Crystal record: BaCa3Se4 (Pm-3m)

BaCa3Se4 was modelled from BaSe (Fm-3m) by replacing 75% of the Ba by Ca in an ordered pattern.

VASP relaxed the cell in r2SCAN, with PBE PAW potentials (Ca_sv, Se, Ba_sv_GW), a 520 eV cutoff, Gaussian smearing of 0.02 eV. That geometry also served for G0W0@r2SCAN (VASP).

Computing times, on virtual CPUs of a shared AMD EPYC server
Method | k-points | One run
r2SCAN (VASP) | 4×4×4 | 3.9 min on 1 CPU
OFR2 (VASP) | 4×4×4 | 2.2 min on 4 CPUs
HSE06 (VASP) | 2×2×2 | 3.5 min on 2 CPUs
TPSSh (VASP) | 2×2×2 | 3.1 min on 2 CPUs
G0W0@r2SCAN (VASP) | 2×2×2 | 9.6 min on 16 CPUs
evGW0@r2SCAN (VASP) | 2×2×2 | 8.2 min on 8 CPUs
One run is the wall time to compute the 8-atom cell from scratch, at fixed geometry with those k-points, plus any analysis of its bands, orbitals and charges, which differs between methods.

The G0W0@r2SCAN gap is rough, as its basis and k-mesh aren't fully converged. The thermal expansion is from quasi-harmonic theory to first order, for the perfect crystal. Against 74 measured crystals, r2SCAN's mean coefficient was typically 10% off, and one time in ten 30% or more. PBEsol's was no worse, at 9% and 21%. The phonons were computed in supercells, with k-meshes of their own. The learned potential's expansion is only a rough guide: typically 10% off PBEsol's, and at times a third or more.

Property | r2SCAN | G0W0@r2SCAN
Band gap (eV) | 2.37 | 3.61
Formation energy (eV/atom) | −2.241 | n/a
Volume per atom (Å³) | 29.35 | n/a
Mean linear thermal expansion coefficient at 300 K (10⁻⁶/K) | 15.5 | n/a

In r2SCAN the gap is direct in this ordered cell; the valence edge is mainly Se p; the conduction edge is mainly Ca d. The self-consistent evGW0@r2SCAN in the program VASP gives a band gap of 3.61 eV. GLLB-SC in the program GPAW has no result, as it didn't converge within the allowed steps.

At 0 K, r2SCAN finds no imaginary vibration at the zone centre. Its r2SCAN energy of mixing from BaSe and CaSe in the Fm-3m structure is +97 meV/atom.

The crystal is cubic (Pm-3m). Its primitive cell in JSON:
{"lattice_angstrom": [[0.0, -6.1695, 0.0], [-6.1695, 0.0, 0.0], [0.0, 0.0, -6.1695]], "species": ["Se", "Se", "Se", "Se", "Ca", "Ca", "Ca", "Ba"], "fractional": [[0.5, 0.5, 0.5], [0.5, 0.0, 0.0], [0.0, 0.5, 0.0], [0.0, 0.0, 0.5], [0.0, 0.0, 0.0], [0.0, 0.5, 0.5], [0.5, 0.0, 0.5], [0.5, 0.5, 0.0]]}